Relaxed structures: In2Ga3Sb5

In In2Ga3Sb5, every Sb atom was replaced by P or As. Each began in the structure of In2Ga3Sb5, and the atoms and the lattice relaxed within its symmetry.

In2Ga3Sb5 (R3m), relaxed in AM05 (VASP):
{"group": "R3m", "cell": {"a": 4.451, "c": 54.605}, "sites": [["Ga", "3a", 0, 0, 0.2027], ["Ga", "3a", 0, 0, 0.5999], ["Ga", "3a", 0, 0, 0.9972], ["In", "3a", 0, 0, 0.3983], ["In", "3a", 0, 0, 0.8024], ["Sb", "3a", 0, 0, 0.0458], ["Sb", "3a", 0, 0, 0.2514], ["Sb", "3a", 0, 0, 0.4498], ["Sb", "3a", 0, 0, 0.6487], ["Sb", "3a", 0, 0, 0.8541]]}

In2Ga3P5 (R3m), relaxed in AM05 (VASP):
{"group": "R3m", "cell": {"a": 3.971, "c": 48.862}, "sites": [["Ga", "3a", 0, 0, 0.2033], ["Ga", "3a", 0, 0, 0.6001], ["Ga", "3a", 0, 0, 0.9968], ["In", "3a", 0, 0, 0.3979], ["In", "3a", 0, 0, 0.8027], ["P", "3a", 0, 0, 0.0449], ["P", "3a", 0, 0, 0.2516], ["P", "3a", 0, 0, 0.4496], ["P", "3a", 0, 0, 0.6484], ["P", "3a", 0, 0, 0.8548]]}

In2Ga3As5 (R3m), relaxed in AM05 (VASP):
{"group": "R3m", "cell": {"a": 4.132, "c": 50.776}, "sites": [["As", "3a", 0, 0, 0.1455], ["As", "3a", 0, 0, 0.3515], ["As", "3a", 0, 0, 0.5504], ["As", "3a", 0, 0, 0.7485], ["As", "3a", 0, 0, 0.9547], ["Ga", "3a", 0, 0, 0.003], ["Ga", "3a", 0, 0, 0.4], ["Ga", "3a", 0, 0, 0.797], ["In", "3a", 0, 0, 0.1975], ["In", "3a", 0, 0, 0.602]]}

In2Ga3As5 (R3m), held on the lattice of In2Ga3Sb5, relaxed in r2SCAN (VASP) (doubtful: two programs disagree under PBEsol):
{"group": "R3m", "cell": {"a": 4.457, "c": 54.752}, "sites": [["As", "3a", 0, 0, 0.0458], ["As", "3a", 0, 0, 0.2513], ["As", "3a", 0, 0, 0.4498], ["As", "3a", 0, 0, 0.6486], ["As", "3a", 0, 0, 0.854], ["Ga", "3a", 0, 0, 0.2032], ["Ga", "3a", 0, 0, 0.6004], ["Ga", "3a", 0, 0, 0.9977], ["In", "3a", 0, 0, 0.3976], ["In", "3a", 0, 0, 0.8016]]}

In2Ga3As5 (R3m), held on the lattice of In2Ga3Sb5, relaxed in PBEsol (Quantum ESPRESSO) (doubtful: two programs disagree under PBEsol):
{"group": "R3m", "cell": {"a": 4.435, "c": 54.368}, "sites": [["As", "3a", 0, 0, 0.0459], ["As", "3a", 0, 0, 0.2513], ["As", "3a", 0, 0, 0.4498], ["As", "3a", 0, 0, 0.6486], ["As", "3a", 0, 0, 0.8539], ["Ga", "3a", 0, 0, 0.203], ["Ga", "3a", 0, 0, 0.6003], ["Ga", "3a", 0, 0, 0.9976], ["In", "3a", 0, 0, 0.3977], ["In", "3a", 0, 0, 0.8017]]}

In2Ga3As5 (R3m), held on the lattice of In2Ga3Sb5, relaxed in AM05 (VASP):
{"group": "R3m", "cell": {"a": 4.451, "c": 54.608}, "sites": [["As", "3a", 0, 0, 0.1461], ["As", "3a", 0, 0, 0.3513], ["As", "3a", 0, 0, 0.5502], ["As", "3a", 0, 0, 0.7487], ["As", "3a", 0, 0, 0.954], ["Ga", "3a", 0, 0, 0.0023], ["Ga", "3a", 0, 0, 0.3996], ["Ga", "3a", 0, 0, 0.797], ["In", "3a", 0, 0, 0.1983], ["In", "3a", 0, 0, 0.6023]]}
